Relaxed structures: AlIn3Sb2Bi2

Sheets with different numbers of (001) layers were taken from layered AlIn3Sb2Bi2, stacked as in the bulk. Indices refer to the conventional cell of the ordered crystal (Fmm2). Each sheet stands free in vacuum, and its atoms and in-plane lattice relaxed.

A sheet of AlIn3Sb2Bi2 (Fmm2), 1 layer, relaxed in PBE+D3(BJ) (VASP):
8
Lattice="6.3621 0.2127 0 0.1879 6.3629 0 0 0 16.684" pbc="T T F"
Sb 3.146 0.141 6.435
Sb 0.129 3.147 6.435
In 4.819 1.75 8.19
In 1.731 4.825 8.19
Al 1.637 1.644 8.261
In 4.912 4.932 8.525
Bi 0.151 0.152 10.26
Bi 3.124 3.136 10.26

A sheet of AlIn3Sb2Bi2 (Fmm2), 2 layers, relaxed in PBE+D3(BJ) (VASP):
16
Lattice="6.6134 0.013 0 -0.0128 6.6134 0 0 0 21.7651" pbc="T T F"
Sb 3.195 0.118 6.574
Sb 0.106 3.195 6.574
Al 1.65 1.657 8.306
In 4.957 1.663 8.325
In 1.644 4.963 8.325
In 4.95 4.97 8.324
Bi 0.105 0.105 10.286
Bi 3.195 3.208 10.286
Sb 6.51 3.416 11.486
Sb 3.39 6.524 11.486
In 4.957 1.663 13.344
In 1.644 4.963 13.344
Al 4.95 4.97 13.292
In 1.65 1.657 13.409
Bi 3.435 3.448 15.198
Bi 6.466 6.492 15.198
